Crystal record: Nb3Al4 (Immm)

This crystal was built from Nb3B4 (Immm) by replacing B by Al.

Method
Structure relaxed by r2SCAN in the program VASP. Also run on that structure: RPA@r2SCAN (VASP). Relaxed separately: PBEsol (VASP) and the machine-learned potential SevenNet-0.

Computing times, on virtual CPUs of a shared Intel Xeon server
Method | k-points | One run
r2SCAN (VASP) | 9×9×9 | 4.4 min on 2 CPUs
PBEsol (VASP) | 9×9×9 | 3.5 min on 1 CPU
SCAN (VASP) | 9×9×9 | 17 min on 1 CPU
rMS-RPBEl (VASP) | 9×9×9 | 4.6 min on 2 CPUs
RPA@r2SCAN (VASP) | n/a | 2.6 h on 16 CPUs
SevenNet-0 | n/a | under 1 s on 1 CPU
One run is the wall time to compute the 7-atom cell from scratch, at fixed geometry with those k-points, plus any analysis of its bands, orbitals and charges, which differs between methods. The RPA's time for a cell covers about twenty starts of its program, on the primitive cell and several k-meshes, which count as one run.

The cell's proportions changed by 60% as it relaxed. A machine-learned potential finds that this structure, once disturbed, distorts and gains at least 23 meV per atom. The RPA's numerical error is about 5 meV per atom in a crystal with a clear gap and 15 in one without, or at times three times that, so it doesn't resolve smaller differences. The density of states is a broadened average over interpolated bands, and can be 20% or more from the value at the Fermi level itself.

Structure
data_Nb3Al4
_symmetry_space_group_name_H-M 'Immm'
_symmetry_Int_Tables_number 71
_cell_length_a 2.888
_cell_length_b 4.415
_cell_length_c 18.101
_cell_angle_alpha 90
_cell_angle_beta 90
_cell_angle_gamma 90
loop_
_atom_site_label
_atom_site_fract_x
_atom_site_fract_y
_atom_site_fract_z
Al1 0 0 0.4313
Al2 0.5 0 0.1436
Nb1 0 0 0
Nb2 0 0.5 0.205

Properties
Method | Formation energy (eV/atom) | Volume per atom (Å³) | Bulk modulus (GPa) | Density of states at E_F (states/eV per atom)
r2SCAN | −0.293 | 16.48 | n/a | 0.49
PBEsol | −0.235 | 16.29 | n/a | 0.52
RPA@r2SCAN | −0.268 | n/a | n/a | n/a
SevenNet-0 | −0.255 | 16.81 | 125 | n/a

It has no band gap in r2SCAN, and the states at the Fermi level are mainly Nb d.

Stability
At 0 K, SevenNet-0 finds it unstable, with imaginary vibration in a supercell of 56 atoms (down to 65i cm⁻¹).